Relaxed structures: HfZrO4

The outermost plane of O on both faces of a (001) film of HfZrO4 was replaced by S or Se. The film has 18 atoms in its cell. They relaxed, at the in-plane lattice that an earlier step gave it.

A (001) film of HfZrO4, about 8 Å thick ({101} on the underlying tetragonal axes), relaxed in PBEsol (VASP):
18
Lattice="5.8156 0 0 0 4.8384 0 0 0 20.0254" pbc="T T F"
O 5.674 1.03 6.6
O 2.752 1.425 6.604
Zr 4.092 0.178 7.38
Hf 1.183 2.276 7.43
O 5.236 3.328 8.126
O 2.298 3.913 8.151
O 3.933 0.91 9.247
O 1.046 1.491 9.235
Hf 2.235 0 10.013
Zr 5.143 2.419 10.013
O 3.425 3.347 10.791
O 0.538 3.929 10.778
O 2.173 0.926 11.875
O 5.05 1.511 11.9
Hf 3.288 2.562 12.596
Zr 0.378 4.661 12.645
O 1.719 3.414 13.421
O 4.612 3.809 13.426

A (001) film of HfZrO4, about 8 Å thick ({101} on the underlying tetragonal axes), with S for the outermost O, relaxed in PBEsol (VASP):
18
Lattice="5.8156 0 0 0 4.8384 0 0 0 19.8482" pbc="T T F"
S 0.413 0.256 6.049
S 3.297 2.2 6.023
Hf 1.085 2.547 7.225
Zr 3.973 4.709 7.17
O 5.213 3.356 8.121
O 2.296 3.849 8.17
O 3.93 0.856 9.025
O 1.043 1.534 9.018
Hf 2.235 0 9.924
Zr 5.143 2.419 9.924
O 3.427 3.304 10.83
O 0.541 3.982 10.823
O 2.175 0.989 11.679
O 5.073 1.482 11.727
Hf 3.386 2.292 12.623
Zr 0.498 0.13 12.678
S 1.174 2.639 13.825
S 4.058 4.583 13.799

A (001) film of HfZrO4, about 8 Å thick ({101} on the underlying tetragonal axes), with Se for the outermost O, relaxed in PBEsol (VASP):
18
Lattice="5.8156 0 0 0 4.8384 0 0 0 19.8482" pbc="T T F"
Se 3.413 2.25 5.843
Se 0.538 0.194 5.866
Hf 1.102 2.572 7.226
Zr 3.99 4.698 7.169
O 5.275 3.43 8.158
O 2.362 3.775 8.208
O 3.89 0.901 9.004
O 1.002 1.488 8.993
Hf 2.235 0 9.924
Zr 5.143 2.419 9.924
O 0.581 3.937 10.844
O 3.469 3.35 10.856
O 2.109 1.064 11.64
O 5.012 1.408 11.69
Hf 3.369 2.267 12.622
Zr 0.481 0.141 12.679
Se 1.057 2.589 14.005
Se 3.933 4.644 13.982
